Relaxed structures: NbSSe

A uniaxial stress strained NbSSe along [1-100]. Positive strain is tensile. The atoms and the rest of the lattice relaxed, so that the only stress is the imposed one.

NbSSe (P-6m2), +0.5% uniaxial strain along [1-100], relaxed in PBE+D3(BJ) (GPAW):
{"group": "Amm2", "cell": {"a": 12.191, "b": 3.352, "c": 5.845}, "sites": [["Nb", "2a", 0, 0, 0.9999], ["Nb", "2b", 0.5, 0, 0.6667], ["S", "4c", 0.3738, 0, 0.9995], ["Se", "4c", 0.1396, 0, 0.6672]]}

NbSSe (P-6m2), +1% uniaxial strain along [1-100], relaxed in PBE+D3(BJ) (GPAW):
{"group": "Amm2", "cell": {"a": 12.183, "b": 3.347, "c": 5.874}, "sites": [["Nb", "2a", 0, 0, 0.9996], ["Nb", "2b", 0.5, 0, 0.667], ["S", "4c", 0.3738, 0, 0.9993], ["Se", "4c", 0.1395, 0, 0.6674]]}

NbSSe (P-6m2), +1.5% uniaxial strain along [1-100], relaxed in PBE+D3(BJ) (GPAW):
{"group": "Amm2", "cell": {"a": 12.174, "b": 3.342, "c": 5.903}, "sites": [["Nb", "2a", 0, 0, 0.9994], ["Nb", "2b", 0.5, 0, 0.6672], ["S", "4c", 0.3739, 0, 0.9989], ["Se", "4c", 0.1395, 0, 0.6678]]}

NbSSe (P-6m2), +1.5% uniaxial strain along [1-100], other dimensions held, relaxed in PBE+D3(BJ) (GPAW):
{"group": "Amm2", "cell": {"a": 12.199, "b": 3.358, "c": 5.903}, "sites": [["Nb", "2a", 0, 0, 0.9994], ["Nb", "2b", 0.5, 0, 0.6672], ["S", "4c", 0.3743, 0, 0.9993], ["Se", "4c", 0.139, 0, 0.6674]]}
